Computed properties of Co3PtAl4 (Im-3m)

This crystal was derived from CoAl (Pm-3m) by replacing 25% of the Co by Pt in an ordered pattern.

Method
Structure relaxed by r2SCAN in the program VASP. Relaxed separately: PBEsol (VASP) and the machine-learned potential PET-OMat-S.

Computing times, on virtual CPUs of a shared Intel Xeon server
Method | k-points | One run
r2SCAN (VASP) | 10×10×10 | not given
PBEsol (VASP) | 10×10×10 | not given
r2SCAN+SOC (VASP) | 10×10×10 | not given
RPA@PBEsol (VASP) | n/a | not given
PET-OMat-S | n/a | under 1 s on 1 CPU
PBEsol+DMFT (w2dynamics) | 14×14×14 | 5.6 min on 8 CPUs
One run is the wall time to compute the 8-atom cell from scratch, at fixed geometry with those k-points, plus any analysis of its bands, orbitals and charges, which differs between methods. The RPA's time for a cell covers about twenty starts of its program, on the primitive cell and several k-meshes, which count as one run. DMFT's k-points and times are for primitive cells, which can have fewer atoms, and one run covers its bands and all the iterations of its loop.

r2SCAN tends to overstate a metal's moments. Bulk Co3PtAl4 was computed with parallel spins. At its relaxed geometry under PBEsol, the lower of two antiparallel starts ends about 15 meV per magnetic atom higher, and no other order was tried. That test may not hold for r2SCAN, which finds much larger moments.

Structure
The crystal is cubic (Im-3m). Its primitive cell in JSON:
{"lattice_angstrom": [[2.9063, 2.9063, 2.9063], [-2.9063, 2.9063, -2.9063], [-2.9063, 2.9063, 2.9063]], "species": ["Al", "Al", "Al", "Al", "Pt", "Co", "Co", "Co"], "fractional": [[0.5, 0.0, 0.0], [0.5, 0.5, 0.5], [0.0, 0.0, 0.5], [0.0, 0.5, 0.0], [0.0, 0.0, 0.0], [0.0, 0.5, 0.5], [0.5, 0.0, 0.5], [0.5, 0.5, 0.0]]}

Properties
Method | Formation energy (eV/atom) | Spin moment per atom (μB) | Volume per atom (Å³) | Bulk modulus (GPa)
r2SCAN | −0.675 | 0.24 | 12.27 | 180
PBEsol | −0.673 | 0.16 | 12.15 | 191
PET-OMat-S | −0.652 | n/a | 12.54 | 167

It has no band gap in r2SCAN, and the states at the Fermi level are mainly Co d. Dynamical mean-field theory (PBEsol+DMFT in w2dynamics; U = 7.3 eV and J = 0.88 eV on Co d) describes the paramagnet at 600 K. Such results depend on U and J. The paramagnet is a Fermi liquid. It has a mass enhancement of 1.7 and no large unscreened d moment.

Stability
At 0 K, PBEsol finds no imaginary vibration at the zone centre. The RPA's numerical error is about 5 meV per atom in a crystal with a clear gap and 15 in one without (40 in a magnetic metal), or at times three times that, so it doesn't resolve smaller differences. Its formation energies count from magnetic elements whose own energies can be 0.1 to 0.2 eV per atom off. In RPA@PBEsol (VASP), at the r2SCAN geometry and so with some strain energy, this crystal's formation energy from the elements is −0.582 eV/atom, and its energy of mixing from CoAl and PtAl in the Pm-3m structure is 28.3 meV/atom.